Relaxed structures: Pt8NaNi23

A second Na atom was put on Ni sites at different distances from the first, in Na-doped PtNi3. All runs used one cell of 32 atoms, in which the atoms and the lattice relaxed.

Pt8NaNi23 (P4/mmm), spin-polarized, relaxed in r2SCAN:
{"group": "P4/mmm", "cell": {"a": 7.293, "c": 7.265}, "sites": [["Na", "1a", 0, 0, 0], ["Ni", "1b", 0, 0, 0.5], ["Ni", "1c", 0.5, 0.5, 0], ["Ni", "1d", 0.5, 0.5, 0.5], ["Ni", "2e", 0, 0.5, 0.5], ["Ni", "2f", 0, 0.5, 0], ["Ni", "8s", 0, 0.2621, 0.2528], ["Ni", "8t", 0.2511, 0.5, 0.253], ["Pt", "4j", 0.2553, 0.2553, 0], ["Pt", "4k", 0.2487, 0.2487, 0.5]]}

Pt8NaNi23 (P4/mmm), spin-polarized, relaxed in PBEsol:
{"group": "P4/mmm", "cell": {"a": 7.25, "c": 7.212}, "sites": [["Na", "1a", 0, 0, 0], ["Ni", "1b", 0, 0, 0.5], ["Ni", "1c", 0.5, 0.5, 0], ["Ni", "1d", 0.5, 0.5, 0.5], ["Ni", "2e", 0, 0.5, 0.5], ["Ni", "2f", 0, 0.5, 0], ["Ni", "8s", 0, 0.2608, 0.2527], ["Ni", "8t", 0.2513, 0.5, 0.2529], ["Pt", "4j", 0.2555, 0.2555, 0], ["Pt", "4k", 0.2488, 0.2488, 0.5]]}

Pt8NaNi23 (P4/mmm), spin-polarized, relaxed in r2SCAN+rVV10:
{"group": "P4/mmm", "cell": {"a": 7.263, "c": 7.241}, "sites": [["Na", "1a", 0, 0, 0], ["Ni", "1b", 0, 0, 0.5], ["Ni", "1c", 0.5, 0.5, 0], ["Ni", "1d", 0.5, 0.5, 0.5], ["Ni", "2e", 0, 0.5, 0.5], ["Ni", "2f", 0, 0.5, 0], ["Ni", "8s", 0, 0.2613, 0.2527], ["Ni", "8t", 0.2509, 0.5, 0.2529], ["Pt", "4j", 0.2551, 0.2551, 0], ["Pt", "4k", 0.2489, 0.2489, 0.5]]}

Pt4NaNi11 (Amm2), close pair, spin-polarized, relaxed in r2SCAN:
{"group": "Amm2", "cell": {"a": 7.375, "b": 10.311, "c": 10.349}, "sites": [["Na", "4d", 0, 0.1204, 0.3746], ["Ni", "4c", 0.251, 0, 0.7539], ["Ni", "4c", 0.2812, 0, 0.2477], ["Ni", "4d", 0, 0.1195, 0.6339], ["Ni", "4d", 0, 0.1216, 0.8727], ["Ni", "4d", 0, 0.1348, 0.1121], ["Ni", "4e", 0.5, 0.1223, 0.876], ["Ni", "4e", 0.5, 0.1252, 0.1215], ["Ni", "4e", 0.5, 0.128, 0.6292], ["Ni", "4e", 0.5, 0.1294, 0.3755], ["Ni", "8f", 0.2611, 0.2479, 0.9995], ["Pt", "4c", 0.2473, 0, 0.0026], ["Pt", "4c", 0.2665, 0, 0.5075], ["Pt", "8f", 0.2535, 0.2486, 0.7469]]}

Pt4NaNi11 (Amm2), close pair, spin-polarized, relaxed in PBEsol:
{"group": "Amm2", "cell": {"a": 7.335, "b": 10.228, "c": 10.279}, "sites": [["Na", "4d", 0, 0.1199, 0.3751], ["Ni", "4c", 0.2498, 0, 0.7543], ["Ni", "4c", 0.2792, 0, 0.2474], ["Ni", "4d", 0, 0.121, 0.6321], ["Ni", "4d", 0, 0.1217, 0.8726], ["Ni", "4d", 0, 0.132, 0.115], ["Ni", "4e", 0.5, 0.1229, 0.8758], ["Ni", "4e", 0.5, 0.1257, 0.1209], ["Ni", "4e", 0.5, 0.1281, 0.6298], ["Ni", "4e", 0.5, 0.129, 0.3751], ["Ni", "8f", 0.2599, 0.2479, 0.9991], ["Pt", "4c", 0.2471, 0, 0.0016], ["Pt", "4c", 0.2672, 0, 0.5082], ["Pt", "8f", 0.253, 0.2487, 0.7468]]}

Pt4NaNi11 (Amm2), close pair, spin-polarized, relaxed in r2SCAN+rVV10:
{"group": "Amm2", "cell": {"a": 7.342, "b": 10.269, "c": 10.309}, "sites": [["Na", "4d", 0, 0.1201, 0.3746], ["Ni", "4c", 0.2504, 0, 0.7539], ["Ni", "4c", 0.2798, 0, 0.2475], ["Ni", "4d", 0, 0.12, 0.6332], ["Ni", "4d", 0, 0.1218, 0.8727], ["Ni", "4d", 0, 0.1337, 0.1132], ["Ni", "4e", 0.5, 0.1224, 0.876], ["Ni", "4e", 0.5, 0.1253, 0.1215], ["Ni", "4e", 0.5, 0.128, 0.6292], ["Ni", "4e", 0.5, 0.129, 0.3752], ["Ni", "8f", 0.2603, 0.248, 0.9995], ["Pt", "4c", 0.2474, 0, 0.0021], ["Pt", "4c", 0.2661, 0, 0.5074], ["Pt", "8f", 0.2533, 0.2487, 0.7471]]}

Pt4NaNi11 (P4/mmm), middle pair, spin-polarized, relaxed in r2SCAN:
{"group": "P4/mmm", "cell": {"a": 7.368, "c": 3.632}, "sites": [["Na", "1a", 0, 0, 0], ["Ni", "1c", 0.5, 0.5, 0], ["Ni", "2f", 0, 0.5, 0], ["Ni", "4m", 0, 0.2758, 0.5], ["Ni", "4o", 0.2516, 0.5, 0.5], ["Pt", "4j", 0.2548, 0.2548, 0]]}

Pt4NaNi11 (P4/mmm), middle pair, spin-polarized, relaxed in PBEsol:
{"group": "P4/mmm", "cell": {"a": 7.327, "c": 3.601}, "sites": [["Na", "1a", 0, 0, 0], ["Ni", "1c", 0.5, 0.5, 0], ["Ni", "2f", 0, 0.5, 0], ["Ni", "4m", 0, 0.2749, 0.5], ["Ni", "4o", 0.2535, 0.5, 0.5], ["Pt", "4j", 0.2547, 0.2547, 0]]}

Pt4NaNi11 (P4/mmm), middle pair, spin-polarized, relaxed in r2SCAN+rVV10:
{"group": "P4/mmm", "cell": {"a": 7.333, "c": 3.621}, "sites": [["Na", "1a", 0, 0, 0], ["Ni", "1c", 0.5, 0.5, 0], ["Ni", "2f", 0, 0.5, 0], ["Ni", "4m", 0, 0.2744, 0.5], ["Ni", "4o", 0.2517, 0.5, 0.5], ["Pt", "4j", 0.2546, 0.2546, 0]]}

Pt4NaNi11 (Ama2), far pair, spin-polarized, relaxed in r2SCAN:
{"group": "Ama2", "cell": {"a": 7.334, "b": 10.346, "c": 10.348}, "sites": [["Na", "4b", 0.25, 0.1291, 0.6232], ["Ni", "4a", 0, 0, 0.2473], ["Ni", "4a", 0, 0, 0.7548], ["Ni", "4b", 0.25, 0.1178, 0.3663], ["Ni", "4b", 0.25, 0.1242, 0.1239], ["Ni", "4b", 0.25, 0.1269, 0.8801], ["Ni", "4b", 0.25, 0.3696, 0.1228], ["Ni", "4b", 0.25, 0.3734, 0.8733], ["Ni", "4b", 0.25, 0.3757, 0.3775], ["Ni", "4b", 0.25, 0.3836, 0.6295], ["Ni", "8c", 0.013, 0.2469, 0.9999], ["Pt", "4a", 0, 0, 0.4949], ["Pt", "4a", 0, 0, 0.9996], ["Pt", "8c", 0.0066, 0.2478, 0.2534]]}

Pt4NaNi11 (Ama2), far pair, spin-polarized, relaxed in PBEsol:
{"group": "Ama2", "cell": {"a": 7.294, "b": 10.266, "c": 10.277}, "sites": [["Na", "4b", 0.25, 0.3714, 0.3764], ["Ni", "4a", 0, 0, 0.2529], ["Ni", "4a", 0, 0, 0.7455], ["Ni", "4b", 0.25, 0.1176, 0.3712], ["Ni", "4b", 0.25, 0.1247, 0.6224], ["Ni", "4b", 0.25, 0.1269, 0.1263], ["Ni", "4b", 0.25, 0.1299, 0.8769], ["Ni", "4b", 0.25, 0.3739, 0.1204], ["Ni", "4b", 0.25, 0.376, 0.876], ["Ni", "4b", 0.25, 0.381, 0.6327], ["Ni", "8c", 0.0113, 0.2529, 0.0001], ["Pt", "4a", 0, 0, 0.0057], ["Pt", "4a", 0, 0, 0.5002], ["Pt", "8c", 0.0065, 0.2521, 0.7466]]}

Pt4NaNi11 (Ama2), far pair, spin-polarized, relaxed in r2SCAN+rVV10:
{"group": "Ama2", "cell": {"a": 7.301, "b": 10.305, "c": 10.309}, "sites": [["Na", "4b", 0.25, 0.1289, 0.6234], ["Ni", "4a", 0, 0, 0.2474], ["Ni", "4a", 0, 0, 0.7546], ["Ni", "4b", 0.25, 0.1185, 0.3669], ["Ni", "4b", 0.25, 0.1243, 0.1238], ["Ni", "4b", 0.25, 0.1267, 0.8798], ["Ni", "4b", 0.25, 0.3698, 0.1229], ["Ni", "4b", 0.25, 0.3733, 0.8736], ["Ni", "4b", 0.25, 0.3756, 0.3773], ["Ni", "4b", 0.25, 0.3831, 0.6292], ["Ni", "8c", 0.0121, 0.247, 0.9999], ["Pt", "4a", 0, 0, 0.4951], ["Pt", "4a", 0, 0, 0.9997], ["Pt", "8c", 0.0062, 0.2478, 0.2532]]}
